Relaxed structures: ZnSnO3

Films of ZnSnO3 with (001) faces were cut to different thicknesses. Each has the bulk's composition, and bare surfaces. Indices refer to the conventional cell of the ordered crystal (C2/m). The in-plane lattice was held at the bulk's, and all atoms relaxed.

ZnSnO3 (C2/m), relaxed in PBE (VASP):
{"group": "C2/m", "cell": {"a": 11.419, "b": 3.256, "c": 8.43, "beta": 114.7}, "sites": [["O", "4i", 0.0434, 0.5, 0.7358], ["O", "4i", 0.1938, 0, 0.5859], ["O", "4i", 0.1964, 0, 0.0834], ["Sn", "4i", 0.1724, 0, 0.8193], ["Zn", "4i", 0.1315, 0.5, 0.4334]]}

The (001) surface of ZnSnO3 (C2/m), 7.7 Å film, relaxed in PBE (VASP):
10
Lattice="5.9361 0.0005 0 -0.8931 3.1308 0 0 0 19.3839" pbc="T T F"
O 2.192 0.625 6.264
Sn 2.502 2.406 7.204
O 4.174 1.19 7.863
O 1.488 2.117 8.987
Zn 5.44 1.552 9.229
Zn 2.153 0.614 10.155
O 0.168 0.048 10.397
O 3.419 0.975 11.521
Sn 4.197 2.89 12.18
O 5.4 1.54 13.12

The (001) surface of ZnSnO3 (C2/m), 15.3 Å film, relaxed in PBE (VASP):
20
Lattice="5.9361 0.0005 0 -0.8931 3.1308 0 0 0 27.0452" pbc="T T F"
O 2.175 0.62 6.288
Sn 2.513 2.41 7.205
O 4.201 1.198 7.824
O 1.524 2.128 9.004
Zn 5.464 1.558 9.192
Zn 2.15 0.613 10.175
O 0.174 0.05 10.357
O 3.499 0.998 11.472
Sn 4.178 2.884 12.135
O -0.212 1.632 12.896
O 3.524 2.698 14.15
Sn 5.071 1.446 14.91
O 0.707 0.202 15.573
O 4.032 1.15 16.688
Zn 2.055 0.586 16.87
Zn 3.785 2.772 17.853
O 1.788 2.203 18.041
O 0.005 0.001 19.222
Sn 0.799 1.921 19.84
O 2.031 0.579 20.758

The (001) surface of ZnSnO3 (C2/m), 23.0 Å film, relaxed in PBE (VASP):
30
Lattice="5.9361 0.0005 0 -0.8931 3.1308 0 0 0 34.7064" pbc="T T F"
O 2.158 0.615 6.279
Sn 2.498 2.405 7.196
O 4.189 1.195 7.809
O 1.511 2.124 8.996
Zn 5.45 1.554 9.18
Zn 2.134 0.609 10.169
O 0.156 0.045 10.346
O 3.482 0.993 11.469
Sn 4.165 2.881 12.127
O -0.22 1.63 12.879
O 3.529 2.699 14.151
Sn 5.084 1.45 14.901
O 0.727 0.208 15.548
O 4.059 1.158 16.69
Zn 2.073 0.591 16.849
Zn 3.789 2.774 17.857
O 1.803 2.207 18.016
O 0.091 0.026 19.159
Sn 0.777 1.915 19.805
O 2.333 0.665 20.556
O 0.146 1.734 21.828
Sn 1.697 0.484 22.579
O 2.38 2.372 23.237
O 0.662 0.189 24.361
Zn 3.728 2.756 24.537
Zn 0.412 1.81 25.527
O 4.351 1.241 25.711
O 1.673 2.17 26.897
Sn 3.363 0.959 27.511
O 3.704 2.749 28.427
